Crystal record: Cs3YNb2O8 (P-3m1)

This crystal was modelled from K3LuV2O8 (P-3m1) by replacing V by Nb, then replacing Lu by Y, then replacing K by Cs.

r2SCAN: meta-GGA DFT (our DFT code), gave the structure
HSE06: hybrid DFT (our DFT code), at the r2SCAN geometry
PBEsol: plane-wave DFT (our DFT code), relaxed for itself

Computing times, on virtual CPUs of a shared AMD EPYC server
Method | k-points | One run
r2SCAN (our DFT code) | 5×5×4 | 45 s on 1 CPU
PBEsol (our DFT code) | 5×5×4 | 28 s on 1 CPU
r2SCAN+D3(BJ) (our DFT code) | 5×5×4 | 36 s on 1 CPU
mTASK (VASP) | 5×5×4 | not given
DD-r2SCANH (VASP) | 3×3×2 | not given
HSE06 (our DFT code) | 3×3×2 | 49 s on 1 CPU
HSE06+BSE (VASP) | 4×4×3 | not given
One run is the wall time to compute the 14-atom cell from scratch, at fixed geometry with those k-points, plus any analysis of its bands, orbitals and charges, which differs between methods. One run of DD-r2SCANH (VASP) leaves out the run for its permittivity. The time of a method with +BSE in its name includes its semilocal bands and screening, but not the run whose gap it borrows.

The crystal is trigonal (P-3m1). Its primitive cell in POSCAR format:
Cs3YNb2O8
1.0
6.303 0 0
-3.1515 5.4585 0
0 0 8.3664
O Cs Nb Y
8 3 2 1
Direct
0.3333 0.6667 0.9425
0.6667 0.3333 0.0575
0.1707 0.8293 0.6566
0.8293 0.1707 0.3434
0.1707 0.3414 0.6566
0.8293 0.6586 0.3434
0.6586 0.8293 0.6566
0.3414 0.1707 0.3434
0 0 0
0.3333 0.6667 0.2828
0.6667 0.3333 0.7172
0.3333 0.6667 0.7281
0.6667 0.3333 0.2719
0 0 0.5

Property | r2SCAN | HSE06 | PBEsol
Band gap (eV) | 4.94 | 5.98 | 4.36
Formation energy (eV/atom) | −2.846 | n/a | −2.661
Volume per atom (Å³) | 20.56 | n/a | 20.03
Bulk modulus (GPa) | n/a | n/a | 44
Harmonic-mean electron mass (m_e) | 0.947 | n/a | 0.901
Long-wavelength refractive index | 1.78 | n/a | 1.85

In r2SCAN the gap is indirect; the valence edge is mainly O p; the conduction edge is mainly Nb d and Y d. The hybrid DD-r2SCANH in the program VASP disagrees on the band gap, giving 7.68 eV. Excitons were added by the Bethe-Salpeter equation (HSE06+BSE, in VASP), on PBEsol bands moved rigidly to the gap of HSE06. In tests, such excitons' binding energies lay up to 35% above those of published calculations. The ions are held still. In a polar crystal their screening weakens the real binding, at times severalfold if it is well under 1 eV. The equation's k-mesh and limited bands can put its refractive index 5% off, or 10% near the absorption edge. HSE06's gap is often 1 to 3 eV too narrow in a wide-gap crystal, and about 1 eV in a thin film, which puts the excitons too low by as much, and an index up to 15% too high. In HSE06+BSE, the lowest direct exciton's binding energy is 1.67 eV, the lowest bright exciton's energy is 4.51 eV and the mean refractive index at 589 nm is 1.90. The binding energy counts from the smallest direct gap, and that exciton is dark or weak.

At 0 K, r2SCAN finds no imaginary vibration at the zone centre, though PBEsol finds a vibration that is very soft or unstable.